Relaxed structures: MgCd6Te7

In MgCd6Te7, one Cd atom in 18 (site 1 of 6) was replaced by Al, V or Zn. All runs used one cell of 42 atoms, in which the atoms and the lattice relaxed.

MgCd6Te7 (R3m), relaxed in HSE06:
{"group": "R3m", "cell": {"a": 4.633, "c": 79.336}, "sites": [["Cd", "3a", 0, 0, 0.1428], ["Cd", "3a", 0, 0, 0.2863], ["Cd", "3a", 0, 0, 0.4283], ["Cd", "3a", 0, 0, 0.5717], ["Cd", "3a", 0, 0, 0.7138], ["Cd", "3a", 0, 0, 0.8572], ["Mg", "3a", 0, 0, 0.9998], ["Te", "3a", 0, 0, 0.0351], ["Te", "3a", 0, 0, 0.1786], ["Te", "3a", 0, 0, 0.3221], ["Te", "3a", 0, 0, 0.4641], ["Te", "3a", 0, 0, 0.6075], ["Te", "3a", 0, 0, 0.7496], ["Te", "3a", 0, 0, 0.8931]]}

Al substituting for Cd (site 1 of 6) in MgCd6Te7 (R3m), 1 in 18, relaxed in r2SCAN:
42
Lattice="6.9344 -4.0036 0.0028 -6.9571 -4.0429 -0.0014 2.3036 -1.33 -26.3311" pbc="T T T"
Mg 2.289 -9.356 -26.318
Mg 0.018 -5.384 -26.31
Mg 4.593 -5.364 -26.318
Te -2.31 -4.039 -25.499
Te 2.302 -3.992 -25.487
Te 6.912 -4.015 -25.486
Cd -2.321 -4.033 -22.613
Cd 2.307 -4.012 -22.605
Cd 6.932 -4.009 -22.604
Te -2.339 -6.706 -21.678
Te 2.291 -6.696 -21.693
Te -0.015 -2.681 -21.678
Cd -2.337 -6.707 -18.825
Cd 2.292 -6.696 -18.836
Cd -0.013 -2.683 -18.825
Te -0.024 -5.359 -17.885
Te 4.602 -5.344 -17.891
Te 2.299 -1.327 -17.892
Cd -4.654 -5.372 -15.053
Cd 4.606 -5.347 -15.051
Cd -0.023 -5.36 -15.041
Te -2.346 -4.019 -14.094
Te 2.291 -4.005 -14.095
Te 6.918 -3.998 -14.094
Cd -2.353 -4.014 -11.263
Cd 2.307 -4.003 -11.264
Cd 6.925 -4.013 -11.263
Te -2.336 -6.692 -10.299
Te 2.26 -6.678 -10.289
Te -0.026 -2.691 -10.299
Cd -2.336 -6.703 -7.474
Cd 2.282 -6.69 -7.465
Cd -0.016 -2.685 -7.474
Te 4.601 -5.342 -6.558
Te 2.296 -1.327 -6.559
Te -0.032 -5.355 -6.381
Cd -4.616 -5.381 -3.756
Cd 4.633 -5.375 -3.753
Al 0.013 -5.38 -3.706
Te -0.028 -7.941 -2.834
Te -2.201 -4.103 -2.827
Te 2.21 -4.065 -2.834

Al substituting for Cd (site 1 of 6) in MgCd6Te7 (R3m), 1 in 18, relaxed in PBEsol:
42
Lattice="6.8719 -3.9675 0.0048 -6.8933 -4.0046 -0.0024 2.2771 -1.3147 -26.0718" pbc="T T T"
Mg 2.259 -9.261 -26.055
Mg 4.54 -5.31 -26.055
Mg 0.009 -5.328 -26.048
Te -2.298 -3.996 -25.223
Te 6.838 -3.973 -25.21
Te 2.271 -3.947 -25.213
Cd -2.307 -3.991 -22.372
Cd 2.279 -3.971 -22.364
Cd 6.861 -3.968 -22.362
Te -2.325 -6.64 -21.45
Te 2.264 -6.63 -21.464
Te -0.022 -2.651 -21.45
Cd -2.317 -6.643 -18.629
Cd 2.269 -6.633 -18.64
Cd -0.015 -2.656 -18.629
Te -4.618 -5.318 -17.712
Te -0.026 -5.308 -17.702
Te 4.559 -5.294 -17.707
Cd -4.609 -5.322 -14.902
Cd -0.021 -5.311 -14.888
Cd 4.566 -5.299 -14.897
Te -2.322 -3.982 -13.957
Te 2.272 -3.969 -13.957
Te 6.857 -3.963 -13.955
Cd -2.327 -3.979 -11.155
Cd 2.29 -3.968 -11.155
Cd 6.865 -3.979 -11.152
Te -2.312 -6.631 -10.206
Te 2.244 -6.619 -10.198
Te -0.023 -2.667 -10.206
Cd -2.316 -6.644 -7.409
Cd 2.265 -6.63 -7.401
Cd -0.014 -2.657 -7.409
Te 4.56 -5.294 -6.508
Te 2.276 -1.314 -6.51
Te -0.031 -5.305 -6.359
Cd -4.58 -5.328 -3.735
Al 0.007 -5.327 -3.694
Cd 4.586 -5.321 -3.731
Te -0.029 -7.874 -2.82
Te -2.197 -4.054 -2.814
Te 2.195 -4.022 -2.82

Al substituting for Cd (site 1 of 6) in MgCd6Te7 (R3m), 1 in 18, relaxed in HSE06:
42
Lattice="6.9695 -4.0239 0 -6.9705 -4.0255 0 2.3231 -1.3413 -26.3449" pbc="T T T"
Mg 2.329 -9.359 -26.339
Mg 0.038 -5.389 -26.338
Mg 4.622 -5.388 -26.339
Te -2.293 -4.043 -25.504
Te 2.33 -4.001 -25.503
Te 6.953 -4.042 -25.503
Cd -2.315 -4.03 -22.629
Cd 2.327 -4.02 -22.628
Cd 6.968 -4.03 -22.628
Te 2.326 -6.709 -21.713
Te 0.003 -2.686 -21.694
Te 4.65 -2.684 -21.694
Cd 2.32 -6.706 -18.853
Cd -2.324 -6.706 -18.837
Cd -0.002 -2.684 -18.837
Te -4.649 -5.363 -17.91
Te 0 -5.366 -17.902
Te 4.642 -5.366 -17.91
Cd -4.653 -5.362 -15.061
Cd 4.639 -5.363 -15.061
Cd -0.006 -5.363 -15.05
Te -2.332 -4.02 -14.11
Te 2.32 -4.018 -14.11
Te 6.963 -4.024 -14.11
Cd -2.343 -4.014 -11.268
Cd 2.329 -4.013 -11.268
Cd 6.963 -4.035 -11.268
Te -2.315 -6.695 -10.304
Te 2.3 -6.695 -10.305
Te -0.007 -2.698 -10.304
Cd 2.323 -6.708 -7.473
Cd -0.002 -2.679 -7.473
Cd 4.642 -2.683 -7.473
Te 4.644 -5.365 -6.545
Te 2.322 -1.34 -6.545
Te -0.002 -5.365 -6.374
Al 0.004 -5.369 -3.702
Cd 4.651 -5.369 -3.723
Cd 2.329 -1.344 -3.723
Te 0.003 -7.906 -2.836
Te -2.191 -4.102 -2.836
Te 2.2 -4.1 -2.836

V substituting for Cd (site 1 of 6) in MgCd6Te7 (R3m), 1 in 18, spin-polarized, relaxed in r2SCAN:
42
Lattice="6.9365 -4.0048 -0.0404 -6.9288 -3.9914 0.0202 2.4269 -1.4012 -26.4258" pbc="T T T"
Mg 0.039 -5.35 -26.358
Te 2.368 -4.005 -25.571
Te 6.968 -4.049 -25.591
Te -2.274 -4.015 -25.517
Cd -2.26 -4.023 -22.679
Cd 2.379 -4.023 -22.727
Cd 6.988 -4.05 -22.747
Te 2.367 -6.694 -21.766
Te -2.237 -6.697 -21.736
Te 0.068 -2.706 -21.736
Cd 2.386 -6.705 -18.929
Cd 0.078 -2.708 -18.899
Cd 4.699 -2.714 -18.919
Te 4.704 -5.384 -17.972
Te -4.536 -5.369 -17.932
Te 0.085 -5.377 -17.946
Cd 0.099 -5.385 -15.108
Cd 4.714 -5.386 -15.135
Cd 2.4 -1.385 -15.114
Te 2.412 -4.052 -14.156
Te 7.03 -4.064 -14.177
Te -2.209 -4.052 -14.146
Cd -2.194 -4.061 -11.311
Cd 7.034 -4.074 -11.337
Cd 2.424 -4.05 -11.317
Te 2.431 -6.731 -10.4
Te -2.188 -6.721 -10.334
Te 0.112 -2.736 -10.334
Cd 2.471 -6.754 -7.574
Cd -2.149 -6.728 -7.493
Cd 0.138 -2.767 -7.493
Te 4.759 -5.415 -6.589
Te -4.481 -5.401 -6.549
Te 0.19 -5.437 -6.517
Cd 4.594 -5.283 -3.754
V -0.153 -5.24 -3.797
Cd 2.251 -1.332 -3.734
Te -0.014 -7.846 -2.872
Te 2.173 -4.056 -2.872
Te -2.355 -3.968 -2.721
Mg -0.064 -7.932 -0.06
Mg 2.223 -3.97 -0.06

V substituting for Cd (site 1 of 6) in MgCd6Te7 (R3m), 1 in 18, spin-polarized, relaxed in PBEsol (doubtful: this method may have relaxed the cell to another structure than the given one):
42
Lattice="6.8857 -3.9754 0.0005 -6.8769 -3.9603 -0.0002 2.2939 -1.3244 -26.0716" pbc="T T T"
Te -2.279 -3.971 -25.214
Te 2.297 -3.952 -25.223
Te 6.869 -3.984 -25.223
Cd -2.289 -3.966 -22.391
Cd 2.297 -3.963 -22.398
Cd 6.879 -3.978 -22.398
Te 2.298 -6.614 -21.468
Te 4.591 -2.651 -21.453
Te 0.004 -2.646 -21.454
Cd 2.297 -6.613 -18.65
Cd -2.286 -6.609 -18.638
Cd 0.002 -2.646 -18.638
Te -4.581 -5.283 -17.709
Te 0.008 -5.292 -17.699
Te 4.592 -5.298 -17.708
Cd -4.583 -5.284 -14.898
Cd 0.006 -5.291 -14.885
Cd 4.591 -5.296 -14.897
Te -2.29 -3.965 -13.953
Te 2.303 -3.969 -13.951
Te 6.886 -3.981 -13.951
Cd -2.297 -3.961 -11.146
Cd 2.309 -3.967 -11.144
Cd 6.888 -3.986 -11.144
Te -2.27 -6.606 -10.198
Te 2.294 -6.612 -10.198
Te 0.007 -2.662 -10.198
Cd -2.258 -6.598 -7.396
Cd 2.283 -6.605 -7.394
Cd 0.006 -2.677 -7.396
Te 4.601 -5.298 -6.495
Te 2.301 -1.33 -6.495
Te 0.016 -5.296 -6.315
V -0.03 -5.27 -3.654
Cd 4.604 -5.277 -3.7
Cd 2.285 -1.344 -3.7
Te 0.024 -7.811 -2.84
Te -2.225 -4.003 -2.827
Te 2.197 -4.046 -2.84
Mg 0.008 -7.913 -0.026
Mg -2.278 -3.972 -0.014
Mg 2.278 -3.981 -0.026

V substituting for Cd (site 1 of 6) in MgCd6Te7 (R3m), 1 in 18, spin-polarized, relaxed in HSE06:
42
Lattice="6.9412 -4.0075 -0.0393 -6.9356 -3.9979 0.0197 2.4254 -1.4003 -26.4605" pbc="T T T"
Mg 0.036 -5.356 -26.387
Te 2.366 -4.009 -25.595
Te 6.971 -4.049 -25.615
Te -2.28 -4.018 -25.549
Cd 6.991 -4.05 -22.769
Cd -2.265 -4.027 -22.709
Cd 2.377 -4.026 -22.75
Te -2.244 -6.703 -21.764
Te 2.366 -6.701 -21.791
Te 0.063 -2.707 -21.764
Cd 2.385 -6.712 -18.951
Cd 0.074 -2.709 -18.924
Cd 4.699 -2.714 -18.943
Te -4.545 -5.376 -17.955
Te 0.08 -5.381 -17.971
Te 4.704 -5.386 -17.995
Cd 4.716 -5.39 -15.154
Cd 0.095 -5.39 -15.131
Cd 2.4 -1.386 -15.134
Te -2.214 -4.056 -14.166
Te 2.41 -4.056 -14.178
Te 7.033 -4.064 -14.198
Cd 7.039 -4.073 -11.356
Cd -2.198 -4.066 -11.328
Cd 2.421 -4.056 -11.336
Te -2.197 -6.73 -10.356
Te 2.431 -6.738 -10.413
Te 0.11 -2.735 -10.356
Cd 2.477 -6.765 -7.584
Cd -2.164 -6.738 -7.512
Cd 0.133 -2.759 -7.512
Te -4.491 -5.407 -6.553
Te 0.183 -5.44 -6.564
Te 4.758 -5.417 -6.593
V -0.14 -5.254 -3.819
Cd 4.592 -5.297 -3.75
Cd 2.258 -1.326 -3.73
Te -0.024 -7.871 -2.863
Te 2.185 -4.046 -2.863
Te -2.359 -3.973 -2.715
Mg -0.067 -7.944 -0.053
Mg 2.226 -3.972 -0.053

Zn substituting for Cd (site 1 of 6) in MgCd6Te7 (R3m), 1 in 18, relaxed in r2SCAN:
42
Lattice="6.9216 -3.9962 0 -6.9215 -3.996 0 2.3071 -1.332 -26.3468" pbc="T T T"
Te -2.291 -4.006 -25.504
Te 2.307 -3.977 -25.504
Te 6.905 -4.006 -25.504
Cd -2.302 -3.999 -22.661
Cd 2.308 -3.99 -22.661
Cd 6.917 -3.999 -22.661
Te 2.307 -6.66 -21.703
Te 0 -2.665 -21.688
Te 4.615 -2.664 -21.688
Cd -2.305 -6.659 -18.851
Cd 2.306 -6.659 -18.865
Cd 0 -2.666 -18.851
Te -4.614 -5.326 -17.895
Te 0.003 -5.33 -17.888
Te 4.613 -5.33 -17.895
Cd -4.614 -5.327 -15.058
Cd 4.613 -5.329 -15.058
Cd 0.001 -5.329 -15.048
Te -2.309 -3.995 -14.092
Te 2.31 -3.994 -14.092
Te 6.921 -3.999 -14.091
Cd -2.314 -3.992 -11.254
Cd 2.314 -3.992 -11.254
Cd 6.921 -4.004 -11.254
Te -2.298 -6.655 -10.29
Te 2.298 -6.655 -10.291
Te 0 -2.675 -10.29
Cd -2.28 -6.644 -7.452
Cd 2.28 -6.644 -7.452
Cd 0 -2.695 -7.452
Te 4.614 -5.328 -6.545
Te 2.307 -1.332 -6.545
Te 0 -5.328 -6.394
Zn 0 -5.328 -3.726
Cd 4.614 -5.328 -3.716
Cd 2.307 -1.332 -3.716
Te 0 -7.864 -2.841
Te -2.196 -4.06 -2.841
Te 2.196 -4.06 -2.841
Mg 0 -7.968 -0.039
Mg -2.286 -4.008 -0.038
Mg 2.286 -4.008 -0.039

Zn substituting for Cd (site 1 of 6) in MgCd6Te7 (R3m), 1 in 18, relaxed in PBEsol:
42
Lattice="6.8568 -3.9588 0.0001 -6.8566 -3.9584 0 2.2854 -1.3195 -26.0913" pbc="T T T"
Te -2.268 -3.968 -25.237
Te 6.84 -3.969 -25.237
Te 2.286 -3.939 -25.237
Cd -2.281 -3.961 -22.426
Cd 2.286 -3.953 -22.426
Cd 6.852 -3.962 -22.426
Te 2.286 -6.598 -21.482
Te 0 -2.64 -21.466
Te 4.572 -2.639 -21.466
Cd -2.284 -6.597 -18.659
Cd 2.285 -6.597 -18.673
Cd 0 -2.641 -18.659
Te -4.571 -5.276 -17.716
Te 0.003 -5.28 -17.709
Te 4.569 -5.28 -17.716
Cd -4.571 -5.276 -14.908
Cd 0.001 -5.279 -14.899
Cd 4.57 -5.279 -14.908
Te -2.287 -3.958 -13.956
Te 2.288 -3.956 -13.956
Te 6.856 -3.962 -13.956
Cd -2.292 -3.955 -11.147
Cd 2.292 -3.955 -11.147
Cd 6.856 -3.966 -11.147
Te -2.277 -6.593 -10.197
Te 2.277 -6.593 -10.198
Te 0 -2.649 -10.197
Cd -2.261 -6.583 -7.389
Cd 2.26 -6.583 -7.389
Cd -0.001 -2.667 -7.389
Te 4.571 -5.278 -6.491
Te 2.285 -1.319 -6.491
Te 0 -5.278 -6.351
Zn 0 -5.278 -3.707
Cd 4.571 -5.278 -3.689
Cd 2.285 -1.319 -3.689
Te 0 -7.792 -2.832
Te -2.177 -4.021 -2.832
Te 2.177 -4.021 -2.832
Mg 0 -7.892 -0.04
Mg -2.264 -3.971 -0.04
Mg 2.264 -3.971 -0.04

Zn substituting for Cd (site 1 of 6) in MgCd6Te7 (R3m), 1 in 18, relaxed in HSE06:
42
Lattice="6.9277 -3.9997 0 -6.9277 -3.9997 0 2.3093 -1.3333 -26.3679" pbc="T T T"
Te -2.294 -4.009 -25.522
Te 2.309 -3.982 -25.522
Te 6.912 -4.009 -25.522
Cd -2.305 -4.002 -22.677
Cd 2.31 -3.995 -22.677
Cd 6.924 -4.002 -22.677
Te 2.309 -6.666 -21.72
Te 0 -2.667 -21.707
Te 4.619 -2.667 -21.707
Cd -2.308 -6.666 -18.866
Cd 2.308 -6.666 -18.878
Cd 0 -2.668 -18.866
Te -4.618 -5.331 -17.91
Te 0.002 -5.334 -17.905
Te 4.617 -5.334 -17.91
Cd -4.618 -5.332 -15.07
Cd 0.001 -5.334 -15.062
Cd 4.618 -5.334 -15.07
Te -2.31 -3.999 -14.105
Te 2.311 -3.998 -14.105
Te 6.927 -4.002 -14.105
Cd -2.315 -3.996 -11.264
Cd 2.315 -3.996 -11.264
Cd 6.928 -4.006 -11.264
Te -2.301 -6.662 -10.301
Te 2.301 -6.662 -10.302
Te 0 -2.676 -10.301
Cd -2.286 -6.652 -7.46
Cd 2.286 -6.653 -7.46
Cd 0 -2.693 -7.46
Te 4.618 -5.333 -6.548
Te 2.309 -1.333 -6.548
Te 0 -5.333 -6.412
Zn 0 -5.333 -3.729
Cd 4.618 -5.333 -3.716
Cd 2.309 -1.333 -3.716
Te 0 -7.88 -2.838
Te -2.206 -4.059 -2.838
Te 2.206 -4.059 -2.838
Mg 0 -7.976 -0.036
Mg -2.289 -4.011 -0.036
Mg 2.289 -4.011 -0.036
